Relaxed structures: Pd2In3

In Pd2In3, one Pd atom in 12 was replaced by Co, Ag or Pt. All runs used one cell of 30 atoms, in which the atoms and the lattice relaxed.

Co substituting for Pd in Pd2In3 (P-3m1), 1 in 12, relaxed in r2SCAN:
{"group": "P31m", "cell": {"a": 7.862, "c": 11.071}, "sites": [["Co", "1a", 0, 0, 0.9294], ["In", "1a", 0, 0, 0.1717], ["In", "1a", 0, 0, 0.6835], ["In", "2b", "1/3", "2/3", 0.1776], ["In", "2b", "1/3", "2/3", 0.6795], ["In", "3c", 0, 0.3244, 0.9936], ["In", "3c", 0, 0.3329, 0.5006], ["In", "3c", 0, 0.6672, 0.3223], ["In", "3c", 0, 0.6763, 0.8243], ["Pd", "1a", 0, 0, 0.4238], ["Pd", "2b", "1/3", "2/3", 0.4262], ["Pd", "2b", "1/3", "2/3", 0.9254], ["Pd", "3c", 0, 0.6596, 0.0746], ["Pd", "3c", 0, 0.6669, 0.576]]}

Co substituting for Pd in Pd2In3 (P-3m1), 1 in 12, relaxed in PBEsol:
{"group": "P31m", "cell": {"a": 7.82, "c": 10.993}, "sites": [["Co", "1a", 0, 0, 0.9298], ["In", "1a", 0, 0, 0.1722], ["In", "1a", 0, 0, 0.6837], ["In", "2b", "1/3", "2/3", 0.178], ["In", "2b", "1/3", "2/3", 0.6798], ["In", "3c", 0, 0.3245, 0.9938], ["In", "3c", 0, 0.333, 0.5006], ["In", "3c", 0, 0.6673, 0.3219], ["In", "3c", 0, 0.6759, 0.8238], ["Pd", "1a", 0, 0, 0.4249], ["Pd", "2b", "1/3", "2/3", 0.4269], ["Pd", "2b", "1/3", "2/3", 0.9263], ["Pd", "3c", 0, 0.6599, 0.0738], ["Pd", "3c", 0, 0.6668, 0.5752]]}

Co substituting for Pd in Pd2In3 (P-3m1), 1 in 12, relaxed in HSE06:
{"group": "P31m", "cell": {"a": 7.875, "c": 11.051}, "sites": [["Co", "1a", 0, 0, 0.0708], ["In", "1a", 0, 0, 0.3164], ["In", "1a", 0, 0, 0.8292], ["In", "2b", "1/3", "2/3", 0.3203], ["In", "2b", "1/3", "2/3", 0.8222], ["In", "3c", 0, 0.3232, 0.1756], ["In", "3c", 0, 0.3327, 0.6776], ["In", "3c", 0, 0.6672, 0.4993], ["In", "3c", 0, 0.6771, 0.0069], ["Pd", "1a", 0, 0, 0.5758], ["Pd", "2b", "1/3", "2/3", 0.0739], ["Pd", "2b", "1/3", "2/3", 0.573], ["Pd", "3c", 0, 0.3331, 0.4245], ["Pd", "3c", 0, 0.3417, 0.9259]]}

Ag substituting for Pd in Pd2In3 (P-3m1), 1 in 12, relaxed in r2SCAN:
{"group": "P31m", "cell": {"a": 7.902, "c": 11.165}, "sites": [["Ag", "1a", 0, 0, 0.0757], ["In", "1a", 0, 0, 0.3248], ["In", "1a", 0, 0, 0.8173], ["In", "2b", "1/3", "2/3", 0.3243], ["In", "2b", "1/3", "2/3", 0.8223], ["In", "3c", 0, 0.334, 0.6779], ["In", "3c", 0, 0.3418, 0.1794], ["In", "3c", 0, 0.6593, 0.9941], ["In", "3c", 0, 0.6663, 0.5008], ["Pd", "1a", 0, 0, 0.5738], ["Pd", "2b", "1/3", "2/3", 0.0756], ["Pd", "2b", "1/3", "2/3", 0.576], ["Pd", "3c", 0, 0.3257, 0.9263], ["Pd", "3c", 0, 0.3331, 0.4255]]}

Ag substituting for Pd in Pd2In3 (P-3m1), 1 in 12, relaxed in PBEsol:
{"group": "P31m", "cell": {"a": 7.857, "c": 11.094}, "sites": [["Ag", "1a", 0, 0, 0.0751], ["In", "1a", 0, 0, 0.3243], ["In", "1a", 0, 0, 0.8173], ["In", "2b", "1/3", "2/3", 0.3239], ["In", "2b", "1/3", "2/3", 0.8221], ["In", "3c", 0, 0.334, 0.6782], ["In", "3c", 0, 0.3414, 0.1796], ["In", "3c", 0, 0.6597, 0.9944], ["In", "3c", 0, 0.6663, 0.5008], ["Pd", "1a", 0, 0, 0.5732], ["Pd", "2b", "1/3", "2/3", 0.0749], ["Pd", "2b", "1/3", "2/3", 0.5753], ["Pd", "3c", 0, 0.326, 0.9269], ["Pd", "3c", 0, 0.333, 0.4261]]}

Ag substituting for Pd in Pd2In3 (P-3m1), 1 in 12, relaxed in HSE06:
{"group": "P31m", "cell": {"a": 7.911, "c": 11.172}, "sites": [["Ag", "1a", 0, 0, 0.0749], ["In", "1a", 0, 0, 0.3248], ["In", "1a", 0, 0, 0.8168], ["In", "2b", "1/3", "2/3", 0.3243], ["In", "2b", "1/3", "2/3", 0.8221], ["In", "3c", 0, 0.3341, 0.6782], ["In", "3c", 0, 0.3423, 0.1797], ["In", "3c", 0, 0.6588, 0.9936], ["In", "3c", 0, 0.6663, 0.5008], ["Pd", "1a", 0, 0, 0.5731], ["Pd", "2b", "1/3", "2/3", 0.0749], ["Pd", "2b", "1/3", "2/3", 0.5754], ["Pd", "3c", 0, 0.3254, 0.9271], ["Pd", "3c", 0, 0.3332, 0.4262]]}

Pt substituting for Pd in Pd2In3 (P-3m1), 1 in 12, relaxed in r2SCAN:
{"group": "P31m", "cell": {"a": 7.879, "c": 11.146}, "sites": [["In", "1a", 0, 0, 0.3239], ["In", "1a", 0, 0, 0.8227], ["In", "2b", "1/3", "2/3", 0.3219], ["In", "2b", "1/3", "2/3", 0.8216], ["In", "3c", 0, 0.3336, 0.6775], ["In", "3c", 0, 0.3342, 0.1778], ["In", "3c", 0, 0.6665, 0.5002], ["In", "3c", 0, 0.6672, 0.0005], ["Pd", "1a", 0, 0, 0.5758], ["Pd", "2b", "1/3", "2/3", 0.0745], ["Pd", "2b", "1/3", "2/3", 0.5744], ["Pd", "3c", 0, 0.333, 0.4248], ["Pd", "3c", 0, 0.3356, 0.9241], ["Pt", "1a", 0, 0, 0.0778]]}

Pt substituting for Pd in Pd2In3 (P-3m1), 1 in 12, relaxed in PBEsol:
{"group": "P31m", "cell": {"a": 7.837, "c": 11.072}, "sites": [["In", "1a", 0, 0, 0.1779], ["In", "1a", 0, 0, 0.6764], ["In", "2b", "1/3", "2/3", 0.1786], ["In", "2b", "1/3", "2/3", 0.6784], ["In", "3c", 0, 0.3331, 0.9997], ["In", "3c", 0, 0.3335, 0.4998], ["In", "3c", 0, 0.6657, 0.8218], ["In", "3c", 0, 0.6664, 0.3221], ["Pd", "1a", 0, 0, 0.4251], ["Pd", "2b", "1/3", "2/3", 0.4263], ["Pd", "2b", "1/3", "2/3", 0.9261], ["Pd", "3c", 0, 0.6649, 0.075], ["Pd", "3c", 0, 0.6669, 0.5744], ["Pt", "1a", 0, 0, 0.9233]]}

Pt substituting for Pd in Pd2In3 (P-3m1), 1 in 12, relaxed in HSE06:
{"group": "P31m", "cell": {"a": 7.884, "c": 11.152}, "sites": [["In", "1a", 0, 0, 0.3233], ["In", "1a", 0, 0, 0.8224], ["In", "2b", "1/3", "2/3", 0.3216], ["In", "2b", "1/3", "2/3", 0.8216], ["In", "3c", 0, 0.3337, 0.6777], ["In", "3c", 0, 0.3337, 0.1779], ["In", "3c", 0, 0.6665, 0.5002], ["In", "3c", 0, 0.6671, 0.0009], ["Pd", "1a", 0, 0, 0.575], ["Pd", "2b", "1/3", "2/3", 0.074], ["Pd", "2b", "1/3", "2/3", 0.5738], ["Pd", "3c", 0, 0.333, 0.4254], ["Pd", "3c", 0, 0.3355, 0.9248], ["Pt", "1a", 0, 0, 0.0764]]}
